Relaxed structures: Cd6S5Se

In Cd6S5Se, one S atom in 20 (site 3 of 3) was replaced by As or I. All runs used one cell of 48 atoms, in which the atoms and the lattice relaxed.

Cd6S5Se (Pmmm), relaxed in r2SCAN:
{"group": "Pmmm", "cell": {"a": 3.882, "b": 5.496, "c": 11.655}, "sites": [["Cd", "1a", 0, 0, 0], ["Cd", "1h", 0.5, 0.5, 0.5], ["Cd", "2q", 0, 0, 0.3252], ["Cd", "2t", 0.5, 0.5, 0.166], ["S", "1e", 0, 0.5, 0], ["S", "2r", 0, 0.5, 0.3303], ["S", "2s", 0.5, 0, 0.1635], ["Se", "1d", 0.5, 0, 0.5]]}

Cd6S5Se (Pmmm), relaxed in PBEsol:
{"group": "Pmmm", "cell": {"a": 3.839, "b": 5.442, "c": 11.538}, "sites": [["Cd", "1a", 0, 0, 0], ["Cd", "1h", 0.5, 0.5, 0.5], ["Cd", "2q", 0, 0, 0.3248], ["Cd", "2t", 0.5, 0.5, 0.166], ["S", "1e", 0, 0.5, 0], ["S", "2r", 0, 0.5, 0.3304], ["S", "2s", 0.5, 0, 0.1633], ["Se", "1d", 0.5, 0, 0.5]]}

Cd6S5Se (Pmmm), relaxed in HSE06:
{"group": "Pmmm", "cell": {"a": 3.882, "b": 5.497, "c": 11.656}, "sites": [["Cd", "1a", 0, 0, 0], ["Cd", "1h", 0.5, 0.5, 0.5], ["Cd", "2q", 0, 0, 0.3251], ["Cd", "2t", 0.5, 0.5, 0.1661], ["S", "1e", 0, 0.5, 0], ["S", "2r", 0, 0.5, 0.3302], ["S", "2s", 0.5, 0, 0.1635], ["Se", "1d", 0.5, 0, 0.5]]}

As substituting for S (site 3 of 3) in Cd6S5Se (Pmmm), 1 in 20, relaxed in r2SCAN:
{"group": "Fmm2", "cell": {"a": 11.01, "b": 15.541, "c": 23.375}, "sites": [["As", "4a", 0, 0, 0.9173], ["Cd", "8b", 0.25, 0.25, 0.0877], ["Cd", "8b", 0.25, 0.25, 0.2495], ["Cd", "8b", 0.25, 0.25, 0.4122], ["Cd", "8c", 0, 0.1244, 0.6668], ["Cd", "8c", 0, 0.1246, 0.1676], ["Cd", "8c", 0, 0.1253, 0.3329], ["Cd", "8c", 0, 0.1253, 0.5001], ["Cd", "8c", 0, 0.1256, 0.0013], ["Cd", "8c", 0, 0.1256, 0.8326], ["Cd", "8d", 0.2478, 0, 0.412], ["Cd", "8d", 0.2492, 0, 0.0871], ["Cd", "8d", 0.2495, 0, 0.7501], ["S", "4a", 0, 0, 0.0877], ["S", "4a", 0, 0, 0.2504], ["S", "4a", 0, 0, 0.4157], ["S", "4a", 0, 0, 0.5857], ["S", "4a", 0, 0, 0.7498], ["S", "8c", 0, 0.2475, 0.0845], ["S", "8c", 0, 0.2478, 0.749], ["S", "8c", 0, 0.249, 0.4146], ["S", "16e", 0.2462, 0.1261, 0.3308], ["S", "16e", 0.2494, 0.1249, 0.668], ["Se", "16e", 0.2469, 0.1259, 0.5004]]}

As substituting for S (site 3 of 3) in Cd6S5Se (Pmmm), 1 in 20, relaxed in PBEsol:
{"group": "Fmm2", "cell": {"a": 10.899, "b": 15.377, "c": 23.171}, "sites": [["As", "4a", 0, 0, 0.9233], ["Cd", "8b", 0.25, 0.25, 0.0878], ["Cd", "8b", 0.25, 0.25, 0.2492], ["Cd", "8b", 0.25, 0.25, 0.4118], ["Cd", "8c", 0, 0.1238, 0.6675], ["Cd", "8c", 0, 0.1249, 0.168], ["Cd", "8c", 0, 0.125, 0.5007], ["Cd", "8c", 0, 0.1251, 0.3328], ["Cd", "8c", 0, 0.1255, 0.833], ["Cd", "8c", 0, 0.1274, 0.0019], ["Cd", "8d", 0.2472, 0, 0.4114], ["Cd", "8d", 0.2488, 0, 0.0869], ["Cd", "8d", 0.2497, 0, 0.7499], ["S", "4a", 0, 0, 0.0915], ["S", "4a", 0, 0, 0.2528], ["S", "4a", 0, 0, 0.4157], ["S", "4a", 0, 0, 0.5873], ["S", "4a", 0, 0, 0.7532], ["S", "8c", 0, 0.2456, 0.0825], ["S", "8c", 0, 0.2491, 0.4115], ["S", "8c", 0, 0.2493, 0.2468], ["S", "16e", 0.246, 0.1248, 0.6679], ["S", "16e", 0.25, 0.126, 0.3305], ["Se", "16e", 0.2445, 0.1259, 0.4999]]}

As substituting for S (site 3 of 3) in Cd6S5Se (Pmmm), 1 in 20, relaxed in HSE06:
{"group": "Fmm2", "cell": {"a": 11.012, "b": 15.538, "c": 23.385}, "sites": [["As", "4a", 0, 0, 0.9165], ["Cd", "8b", 0.25, 0.25, 0.0879], ["Cd", "8b", 0.25, 0.25, 0.2494], ["Cd", "8b", 0.25, 0.25, 0.4121], ["Cd", "8c", 0, 0.1245, 0.1676], ["Cd", "8c", 0, 0.1245, 0.6668], ["Cd", "8c", 0, 0.1252, 0.5001], ["Cd", "8c", 0, 0.1253, 0.333], ["Cd", "8c", 0, 0.1259, 0.0017], ["Cd", "8c", 0, 0.1262, 0.8321], ["Cd", "8d", 0.2476, 0, 0.4118], ["Cd", "8d", 0.2493, 0, 0.0872], ["Cd", "8d", 0.2498, 0, 0.7502], ["S", "4a", 0, 0, 0.0871], ["S", "4a", 0, 0, 0.25], ["S", "4a", 0, 0, 0.4158], ["S", "4a", 0, 0, 0.5854], ["S", "4a", 0, 0, 0.7496], ["S", "8c", 0, 0.2469, 0.7493], ["S", "8c", 0, 0.2477, 0.0851], ["S", "8c", 0, 0.2497, 0.4152], ["S", "16e", 0.2448, 0.1262, 0.3308], ["S", "16e", 0.2499, 0.1248, 0.668], ["Se", "16e", 0.2473, 0.1261, 0.5004]]}

I substituting for S (site 3 of 3) in Cd6S5Se (Pmmm), 1 in 20, relaxed in r2SCAN:
{"group": "Fmm2", "cell": {"a": 11.064, "b": 15.634, "c": 23.46}, "sites": [["Cd", "8b", 0.25, 0.25, 0.0887], ["Cd", "8b", 0.25, 0.25, 0.2484], ["Cd", "8b", 0.25, 0.25, 0.4125], ["Cd", "8c", 0, 0.1211, 0.6676], ["Cd", "8c", 0, 0.1212, 0.1667], ["Cd", "8c", 0, 0.1255, 0.5015], ["Cd", "8c", 0, 0.126, 0.3319], ["Cd", "8c", 0, 0.1372, 0.826], ["Cd", "8c", 0, 0.139, 0.0076], ["Cd", "8d", 0.232, 0, 0.4119], ["Cd", "8d", 0.2498, 0, 0.0866], ["Cd", "8d", 0.25, 0, 0.2503], ["I", "4a", 0, 0, 0.9162], ["S", "4a", 0, 0, 0.085], ["S", "4a", 0, 0, 0.2517], ["S", "4a", 0, 0, 0.4158], ["S", "4a", 0, 0, 0.5841], ["S", "4a", 0, 0, 0.7509], ["S", "8c", 0, 0.2469, 0.247], ["S", "8c", 0, 0.2469, 0.5877], ["S", "8c", 0, 0.2485, 0.4146], ["S", "16e", 0.2489, 0.1256, 0.8315], ["S", "16e", 0.2498, 0.124, 0.6681], ["Se", "16e", 0.2492, 0.1255, 0.9999]]}

I substituting for S (site 3 of 3) in Cd6S5Se (Pmmm), 1 in 20, relaxed in PBEsol:
{"group": "Fmm2", "cell": {"a": 10.949, "b": 15.47, "c": 23.213}, "sites": [["Cd", "8b", 0.25, 0.25, 0.0887], ["Cd", "8b", 0.25, 0.25, 0.2483], ["Cd", "8b", 0.25, 0.25, 0.4123], ["Cd", "8c", 0, 0.1208, 0.6679], ["Cd", "8c", 0, 0.1211, 0.1665], ["Cd", "8c", 0, 0.1255, 0.5016], ["Cd", "8c", 0, 0.1259, 0.332], ["Cd", "8c", 0, 0.1371, 0.8262], ["Cd", "8c", 0, 0.1393, 0.0075], ["Cd", "8d", 0.2325, 0, 0.4116], ["Cd", "8d", 0.2499, 0, 0.2504], ["Cd", "8d", 0.2499, 0, 0.0866], ["I", "4a", 0, 0, 0.9166], ["S", "4a", 0, 0, 0.0849], ["S", "4a", 0, 0, 0.252], ["S", "4a", 0, 0, 0.4162], ["S", "4a", 0, 0, 0.5841], ["S", "4a", 0, 0, 0.7514], ["S", "8c", 0, 0.2465, 0.2467], ["S", "8c", 0, 0.2465, 0.5879], ["S", "8c", 0, 0.2483, 0.4145], ["S", "16e", 0.2484, 0.1256, 0.8314], ["S", "16e", 0.2496, 0.1239, 0.6682], ["Se", "16e", 0.249, 0.1254, 0.9998]]}

I substituting for S (site 3 of 3) in Cd6S5Se (Pmmm), 1 in 20, relaxed in HSE06:
{"group": "Fmm2", "cell": {"a": 11.064, "b": 15.642, "c": 23.464}, "sites": [["Cd", "8b", 0.25, 0.25, 0.0887], ["Cd", "8b", 0.25, 0.25, 0.2482], ["Cd", "8b", 0.25, 0.25, 0.4124], ["Cd", "8c", 0, 0.1207, 0.6677], ["Cd", "8c", 0, 0.1209, 0.1667], ["Cd", "8c", 0, 0.1255, 0.5016], ["Cd", "8c", 0, 0.1261, 0.3318], ["Cd", "8c", 0, 0.1375, 0.826], ["Cd", "8c", 0, 0.1395, 0.0078], ["Cd", "8d", 0.2318, 0, 0.4117], ["Cd", "8d", 0.2497, 0, 0.0866], ["Cd", "8d", 0.25, 0, 0.7504], ["I", "4a", 0, 0, 0.9163], ["S", "4a", 0, 0, 0.0851], ["S", "4a", 0, 0, 0.252], ["S", "4a", 0, 0, 0.416], ["S", "4a", 0, 0, 0.584], ["S", "4a", 0, 0, 0.7509], ["S", "8c", 0, 0.2467, 0.5877], ["S", "8c", 0, 0.2468, 0.2471], ["S", "8c", 0, 0.2483, 0.4146], ["S", "16e", 0.2485, 0.1256, 0.8315], ["S", "16e", 0.2498, 0.124, 0.6681], ["Se", "16e", 0.2488, 0.1254, 0.9998]]}
